Relaxed structures: SrHfO3

In SrHfO3, one Hf atom in 6 was replaced by Co or Rh. All runs used one cell of 30 atoms, in which the atoms and the lattice relaxed.

SrHfO3 (I4/mcm), relaxed in LDA+U (SIESTA):
{"group": "I4/mcm", "cell": {"a": 5.648, "c": 8.194}, "sites": [["Hf", "4c", 0, 0, 0], ["O", "4a", 0, 0, 0.25], ["O", "8h", 0.1923, 0.3077, 0], ["Sr", "4b", 0, 0.5, 0.25]]}

Co substituting for Hf in SrHfO3 (I4/mcm), 1 in 6, spin-polarized, relaxed in r2SCAN (VASP):
{"group": "I4/m", "cell": {"a": 5.65, "c": 24.505}, "sites": [["Co", "2a", 0, 0, 0], ["Hf", "2b", 0, 0, 0.5], ["Hf", "4e", 0, 0, 0.1632], ["Hf", "4e", 0, 0, 0.333], ["O", "4e", 0, 0, 0.0789], ["O", "4e", 0, 0, 0.2487], ["O", "4e", 0, 0, 0.4175], ["O", "8h", 0.229, 0.2484, 0], ["O", "16i", 0.1923, 0.3075, 0.3348], ["Sr", "4d", 0, 0.5, 0.25], ["Sr", "8g", 0, 0.5, 0.0796]]}

Co substituting for Hf in SrHfO3 (I4/mcm), 1 in 6, spin-polarized, relaxed in PBEsol (Quantum ESPRESSO):
{"group": "I4/m", "cell": {"a": 5.64, "c": 24.396}, "sites": [["Co", "2a", 0, 0, 0], ["Hf", "2b", 0, 0, 0.5], ["Hf", "4e", 0, 0, 0.1631], ["Hf", "4e", 0, 0, 0.3333], ["O", "4e", 0, 0, 0.0773], ["O", "4e", 0, 0, 0.2483], ["O", "4e", 0, 0, 0.4172], ["O", "8h", 0.2274, 0.2513, 0], ["O", "16i", 0.1874, 0.6878, 0.1648], ["Sr", "4d", 0, 0.5, 0.25], ["Sr", "8g", 0, 0.5, 0.0782]]}

Rh substituting for Hf in SrHfO3 (I4/mcm), 1 in 6, spin-polarized, relaxed in r2SCAN (VASP):
{"group": "I4/m", "cell": {"a": 5.691, "c": 24.659}, "sites": [["Hf", "2b", 0, 0, 0.5], ["Hf", "4e", 0, 0, 0.1651], ["Hf", "4e", 0, 0, 0.3332], ["O", "4e", 0, 0, 0.0817], ["O", "4e", 0, 0, 0.2492], ["O", "4e", 0, 0, 0.4169], ["O", "8h", 0.2161, 0.2754, 0], ["O", "16i", 0.1947, 0.305, 0.334], ["Rh", "2a", 0, 0, 0], ["Sr", "4d", 0, 0.5, 0.25], ["Sr", "8g", 0, 0.5, 0.0815]]}

Rh substituting for Hf in SrHfO3 (I4/mcm), 1 in 6, spin-polarized, relaxed in PBEsol (Quantum ESPRESSO):
{"group": "I4/m", "cell": {"a": 5.674, "c": 24.622}, "sites": [["Hf", "2b", 0, 0, 0.5], ["Hf", "4e", 0, 0, 0.1649], ["Hf", "4e", 0, 0, 0.3332], ["O", "4e", 0, 0, 0.0811], ["O", "4e", 0, 0, 0.2491], ["O", "4e", 0, 0, 0.4168], ["O", "8h", 0.2109, 0.28, 0], ["O", "16i", 0.1895, 0.3103, 0.3342], ["Rh", "2a", 0, 0, 0], ["Sr", "4d", 0, 0.5, 0.25], ["Sr", "8g", 0, 0.5, 0.0812]]}
